Relaxed structures: AgFeCl3I

Superlattices of AgFeCl3I and AgAlCl3I were built with (001) interfaces. Each has n planes of Fe and then n of Al, and n was varied. Indices refer to the conventional cell of the ordered crystal (P1). Each stands free: its atoms and lattice relaxed, so the two kinds of layer share one in-plane lattice. The two pure crystals are given unstrained, in the same structure.

AgFeCl3I (P1), spin-polarized, relaxed in PBEsol (GPAW):
6
Lattice="5.7297 -0.1195 0.0359 -0.1872 5.8562 0.0452 -2.7475 -2.5337 5.3386" pbc="T T T"
Cl 1.58 1.378 1.394
Cl 3.862 4.533 1.507
Fe 2.822 0.067 2.653
I -1.29 1.623 3.946
Cl 1.524 -1.079 4.021
Ag 2.806 3.181 5.367

AgFeCl3I (P1), spin-polarized, relaxed in HSE06 (VASP):
6
Lattice="6.1577 -0.1052 0.0394 -0.1738 6.4121 0.0523 -2.9612 -2.7803 5.3586" pbc="T T T"
Cl 1.702 1.324 1.424
Cl 4.135 5.171 1.528
Fe 3.034 0.102 2.677
I -1.534 1.752 3.931
Cl 1.829 -1.093 4.089
Ag 3.042 3.444 5.346

Ag2AlFeCl6I2 (P1), 1 + 1 superlattice, spin-polarized, relaxed in PBEsol (GPAW):
12
Lattice="5.788 -0.0072 -0.0093 -0.3208 5.9428 -0.0234 -0.117 -0.8101 10.6737" pbc="T T T"
Cl 1.702 1.214 1.44
Cl 3.832 4.542 1.354
Al 2.91 -0.143 2.615
Cl 4.169 1.031 3.922
I 0.985 4.336 3.929
Ag 2.633 2.627 5.264
Cl 1.133 1.136 6.687
Cl 4.376 3.739 6.739
Fe -0.179 2.372 7.948
I 4.005 0.854 9.203
Cl 1.053 3.519 9.377
Ag 5.659 -0.794 10.574

Ag2AlFeCl6I2 (P1), 1 + 1 superlattice, spin-polarized, relaxed in HSE06 (VASP) (doubtful: it relaxed to a cell whose proportions differ from the given one's by over 8%):
12
Lattice="6.1949 0.0288 -0.0135 -0.3045 6.4453 -0.0228 -0.1393 -0.8809 10.6775" pbc="T T T"
Cl 4.132 5.13 1.372
Cl 1.882 1.159 1.457
Al 3.112 -0.164 2.624
I 1.233 4.715 3.855
Cl 4.276 1.013 3.996
Ag 2.839 2.91 5.18
Cl 1.204 1.426 6.701
Cl 4.719 3.931 6.739
Fe -0.187 2.578 7.954
I 4.441 0.995 9.181
Cl 0.957 3.773 9.419
Ag 6.044 -0.761 10.576

Ag2AlFeCl6I2 (P1), 2 + 2 superlattice, spin-polarized, relaxed in r2SCAN (VASP):
24
Lattice="5.8475 -0.0778 -0.0191 -0.3962 5.9969 -0.0301 -0.253 -1.6574 21.6621" pbc="T T T"
Cl 3.773 4.571 1.373
Cl 1.736 1.178 1.495
Al 2.942 -0.181 2.646
Cl 4.194 0.968 3.968
I 0.948 4.354 3.958
Ag 2.613 2.608 5.264
Cl 0.983 1.176 6.816
Cl 4.399 3.692 6.888
Al -0.241 2.418 8.064
I 4.007 0.87 9.381
Cl 1.009 3.57 9.383
Ag 5.676 -0.859 10.712
Cl 3.722 3.666 12.192
Cl 1.588 0.306 12.313
Fe 2.842 -1.069 13.493
I 0.842 3.438 14.781
Cl 4.103 0.095 14.888
Ag 2.532 1.733 16.103
Cl 0.928 0.31 17.629
Cl 4.239 2.887 17.706
Fe -0.349 1.581 18.89
I 3.896 0.02 20.196
Cl 0.909 2.739 20.295
Ag 5.584 -1.694 21.498

Ag2AlFeCl6I2 (P1), 2 + 2 superlattice, spin-polarized, relaxed in PBEsol (GPAW):
24
Lattice="5.7872 -0.0087 -0.01 -0.3221 5.9387 -0.0236 -0.2368 -1.6212 21.3482" pbc="T T T"
Cl 3.831 4.551 1.338
Cl 1.701 1.222 1.429
Al 2.903 -0.142 2.603
Cl 4.154 1.022 3.928
I 0.975 4.328 3.906
Ag 2.613 2.618 5.239
Cl 1.048 1.157 6.714
Cl 4.379 3.745 6.758
Al -0.2 2.408 7.954
I 3.985 0.935 9.282
Cl 1.055 3.586 9.262
Ag 5.628 -0.771 10.626
Cl 3.805 3.678 12.023
Cl 1.586 0.355 12.103
Fe 2.825 -1.012 13.304
I 0.899 3.428 14.561
Cl 4.071 0.152 14.706
Ag 2.558 1.768 15.927
Cl 0.996 0.326 17.354
Cl 4.24 2.954 17.422
Fe -0.306 1.577 18.609
I 3.879 0.061 19.872
Cl 0.934 2.72 20.035
Ag 5.538 -1.592 21.231

Ag2AlFeCl6I2 (P1), 2 + 2 superlattice, spin-polarized, relaxed in HSE06 (VASP):
24
Lattice="6.1401 0.0149 -0.0032 -0.3155 6.4109 -0.0259 -0.2348 -1.7594 21.5269" pbc="T T T"
Cl 4.094 5.091 1.413
Cl 1.862 1.162 1.509
Al 3.095 -0.163 2.673
I 1.211 4.689 3.917
Cl 4.264 1.015 4.039
Ag 2.814 2.883 5.246
Cl 1.114 1.416 6.76
Cl 4.706 3.905 6.831
Al -0.198 2.571 7.999
I 4.376 1.026 9.268
Cl 0.977 3.751 9.359
Ag 5.985 -0.777 10.595
Cl 4.041 4.154 12.1
Cl 1.694 0.235 12.192
Fe 2.991 -1.086 13.389
I 1.112 3.733 14.636
Cl 4.161 0.12 14.823
Ag 2.73 1.97 16.008
Cl 1.072 0.524 17.546
Cl 4.547 3.041 17.607
Fe -0.294 1.702 18.802
I 4.287 0.126 20.077
Cl 0.871 2.906 20.243
Ag 5.897 -1.641 21.45

AgAlCl3I (P1), relaxed in PBEsol (GPAW):
6
Lattice="5.8369 -0.1331 0.0533 -0.2023 6.0329 0.094 -2.7775 -2.5641 5.2257" pbc="T T T"
Cl 1.644 1.364 1.397
Cl 3.859 4.755 1.549
Al 2.878 0.097 2.632
I -1.33 1.671 3.91
Cl 1.605 -1.053 3.953
Ag 2.897 3.284 5.278

AgAlCl3I (P1), relaxed in HSE06 (VASP):
6
Lattice="6.1961 -0.0874 0.0552 -0.154 6.5156 0.096 -2.9727 -2.7928 5.1951" pbc="T T T"
Cl 1.76 1.315 1.397
Cl 4.123 5.32 1.559
Al 3.063 0.143 2.627
I -1.54 1.767 3.841
Cl 1.876 -1.017 3.996
Ag 3.094 3.529 5.206
